Relaxed structures: VGe2

Films of VGe2 with (100) faces were cut to different thicknesses. Each has the bulk's composition, and bare surfaces. The in-plane lattice was held at the bulk's, and all atoms relaxed.

VGe2 (I4/mmm), relaxed in PBEsol:
{"group": "I4/mmm", "cell": {"a": 3.238, "c": 8.167}, "sites": [["Ge", "4e", 0, 0, 0.3392], ["V", "2a", 0, 0, 0]]}

The (100) surface of VGe2 (I4/mmm), 4.9 Å film, relaxed in PBEsol:
9
Lattice="3.2379 0 0 0 8.1669 0 0 0 16.238" pbc="T T F"
Ge 1.619 1.385 6.395
Ge 1.619 6.782 6.395
V 1.619 4.083 6.957
V 0 0 8.119
Ge 0 2.542 8.119
Ge 0 5.625 8.119
V 1.619 4.083 9.281
Ge 1.619 1.385 9.843
Ge 1.619 6.782 9.843

The (100) surface of VGe2 (I4/mmm), 4.9 Å film, relaxed in r2SCAN:
9
Lattice="3.2596 0 0 0 8.1749 0 0 0 16.238" pbc="T T F"
Ge 1.63 1.381 6.395
Ge 1.63 6.794 6.395
V 1.63 4.087 6.956
V 0 0 8.119
Ge 0 2.54 8.119
Ge 0 5.635 8.119
V 1.63 4.087 9.282
Ge 1.63 1.381 9.843
Ge 1.63 6.794 9.843

The (100) surface of VGe2 (I4/mmm), 6.5 Å film, relaxed in PBEsol:
12
Lattice="3.2379 0 0 0 8.1669 0 0 0 17.8569" pbc="T T F"
Ge 1.619 1.261 6.377
Ge 1.619 6.906 6.377
V 1.619 4.083 6.905
Ge 0 2.542 7.978
Ge 0 5.624 7.978
V 0 0 8.521
V 1.619 4.083 9.336
Ge 1.619 1.541 9.879
Ge 1.619 6.626 9.879
V 0 0 10.952
Ge 0 2.823 11.48
Ge 0 5.344 11.48

The (100) surface of VGe2 (I4/mmm), 6.5 Å film, relaxed in r2SCAN:
12
Lattice="3.2596 0 0 0 8.1749 0 0 0 17.8569" pbc="T T F"
Ge 1.63 1.25 6.372
Ge 1.63 6.925 6.372
V 1.63 4.087 6.892
Ge 0 2.54 7.959
Ge 0 5.634 7.959
V 0 0 8.525
V 1.63 4.087 9.332
Ge 1.63 1.547 9.897
Ge 1.63 6.628 9.897
V 0 0 10.964
Ge 0 2.838 11.485
Ge 0 5.337 11.485

The (100) surface of VGe2 (I4/mmm), 8.1 Å film, spin-polarized, relaxed in PBEsol:
15
Lattice="3.2379 0 0 0 8.1669 0 0 0 19.4759" pbc="T T F"
Ge 1.619 1.438 6.453
Ge 1.619 6.729 6.453
V 1.619 4.083 6.687
V 0 0 8.066
Ge 0 2.724 8.11
Ge 0 5.443 8.11
Ge 1.619 1.286 9.738
V 1.619 4.083 9.738
Ge 1.619 6.881 9.738
V 0 0 11.41
Ge 0 2.724 11.366
Ge 0 5.443 11.366
V 1.619 4.083 12.789
Ge 1.619 1.438 13.023
Ge 1.619 6.729 13.023

The (100) surface of VGe2 (I4/mmm), 8.1 Å film, spin-polarized, relaxed in r2SCAN (doubtful):
15
Lattice="3.2596 0 0 0 8.1749 0 0 0 19.4759" pbc="T T F"
Ge 1.63 1.351 6.374
Ge 1.63 6.823 6.374
V 1.63 4.087 6.558
V 0 0 8.094
Ge 0 2.707 8.06
Ge 0 5.468 8.06
Ge 1.63 1.295 9.738
V 1.63 4.087 9.738
Ge 1.63 6.88 9.738
V 0 0 11.382
Ge 0 2.707 11.416
Ge 0 5.468 11.416
V 1.63 4.087 12.918
Ge 1.63 1.351 13.102
Ge 1.63 6.823 13.102

The (100) surface of VGe2 (I4/mmm), 9.7 Å film, relaxed in PBEsol:
18
Lattice="3.2379 0 0 0 8.1669 0 0 0 21.0949" pbc="T T F"
Ge 1.619 1.378 6.382
Ge 1.619 6.789 6.382
V 1.619 4.083 6.979
Ge 0 2.565 8.082
Ge 0 5.602 8.082
V 0 0 8.195
V 1.619 4.083 9.541
Ge 1.619 1.291 9.791
Ge 1.619 6.875 9.791
Ge 0 2.792 11.304
Ge 0 5.375 11.304
V 0 0 11.553
V 1.619 4.083 12.9
Ge 1.619 1.519 13.013
Ge 1.619 6.648 13.013
V 0 0 14.116
Ge 0 2.705 14.713
Ge 0 5.462 14.713

The (100) surface of VGe2 (I4/mmm), 9.7 Å film, relaxed in r2SCAN:
18
Lattice="3.2596 0 0 0 8.1749 0 0 0 21.0949" pbc="T T F"
Ge 1.63 1.372 6.361
Ge 1.63 6.803 6.361
V 1.63 4.087 6.972
Ge 0 2.556 8.057
Ge 0 5.619 8.057
V 0 0 8.185
V 1.63 4.087 9.53
Ge 1.63 1.291 9.787
Ge 1.63 6.884 9.787
Ge 0 2.797 11.308
Ge 0 5.378 11.308
V 0 0 11.565
V 1.63 4.087 12.91
Ge 1.63 1.531 13.038
Ge 1.63 6.644 13.038
V 0 0 14.123
Ge 0 2.716 14.734
Ge 0 5.459 14.734
